Tetragonal Fe4Ga3 from first principles

Fe4Ga3 was built from Fe4Al3 (I4/mmm) by replacing Al by Ga.

Structure relaxed by r2SCAN in our DFT code. Relaxed separately: the hybrid HSE06 (our DFT code), PBEsol (our DFT code) and the machine-learned potential PET-OMat-S.

Computing times, on virtual CPUs of a shared AMD EPYC server
Method | k-points | One run
r2SCAN (our DFT code) | 13×13×13 | 2.1 min on 2 CPUs
PBEsol (our DFT code) | 13×13×13 | 1.8 min on 1 CPU
MS-PBEl (VASP) | 13×13×13 | not given
r2SCAN+rVV10 (our DFT code) | 13×13×13 | 62 s on 2 CPUs
HSE06 (our DFT code) | 11×11×11 | 75 s on 16 CPUs
PET-OMat-S | n/a | under 1 s on 1 CPU
PBEsol+DMFT (w2dynamics) | 12×12×12 | not given
One run is the wall time to compute the 7-atom cell from scratch, at fixed geometry with those k-points, plus any analysis of its bands, orbitals and charges, which differs between methods. DMFT's k-points and times are for primitive cells, which can have fewer atoms, and one run covers its bands and all the iterations of its loop.

r2SCAN tends to overstate a metal's moments. HSE06 tends to make a metal's bands too wide and its moments too large, so a GGA is often nearer to measurement. The density of states is a broadened average over interpolated bands, and can be 20% or more from the value at the Fermi level itself. The spins were started parallel, and another order may lie lower.

Tetragonal, I4/mmm (No. 139), with a = 3.097 Å, c = 18.859 Å
Ga 2a (0, 0, 0), 4e (0, 0, 0.2920)
Fe 4e (0, 0, 0.1369), 4e (0, 0, 0.4272)

Property | r2SCAN | HSE06 | PBEsol | PET-OMat-S
Formation energy (eV/atom) | −0.051 | −0.064 | −0.105 | −0.075
Spin moment per atom (μB) | 1.41 | 1.60 | 1.21 | n/a
Volume per atom (Å³) | 12.92 | 13.66 | 12.35 | 12.96
Bulk modulus (GPa) | n/a | n/a | 153 | 114
Density of states at E_F (states/eV per atom) | 0.49 | 0.24 | 0.52 | n/a
Shear modulus (GPa) | n/a | n/a | 60 | 49
Debye temperature from elasticity (K) | n/a | n/a | 389 | 352
Highest phonon at Γ (cm⁻¹) | 267 | n/a | 275 | 258

It has no band gap in r2SCAN, and the states at the Fermi level are mainly Fe d. It has none in HSE06 either. Dynamical mean-field theory (PBEsol+DMFT in w2dynamics; U = 6.6 eV and J = 0.82 eV on Fe d) describes the paramagnet at 600 K. Such results depend on U and J. The paramagnet is a bad metal, in which d electrons of Fe scatter too strongly to form quasiparticles, so it has no mass enhancement. It has unscreened d moments of up to 1.7 μB.

At 0 K, r2SCAN finds no imaginary vibration at the zone centre.